Relaxed structures: CdS

One point defect at a time was put into CdS: S vacancy; Cd vacancy; F interstitial. The perfect cell has 36 atoms. Its lattice was held, and the atoms relaxed.

A neutral F interstitial in CdS (P63mc), 36-atom cell, relaxed in PBEsol (VASP):
{"group": "R3m", "cell": {"a": 12.398, "c": 20.175}, "sites": [["Cd", "9b", 0.1018, 0.2035, 0.8316], ["Cd", "9b", 0.1089, 0.2179, 0.1589], ["Cd", "9b", 0.1106, 0.2212, 0.4947], ["Cd", "9b", 0.2184, 0.1092, 0.3297], ["Cd", "9b", 0.2191, 0.1095, 0.9965], ["Cd", "9b", 0.2213, 0.4426, 0.3245], ["F", "3a", 0, 0, 0.8721], ["S", "9b", 0.1055, 0.5528, 0.6245], ["S", "9b", 0.1089, 0.5545, 0.2863], ["S", "9b", 0.1099, 0.2199, 0.2849], ["S", "9b", 0.218, 0.4359, 0.7888], ["S", "9b", 0.2181, 0.4362, 0.4485], ["S", "9b", 0.2219, 0.4439, 0.1215]]}
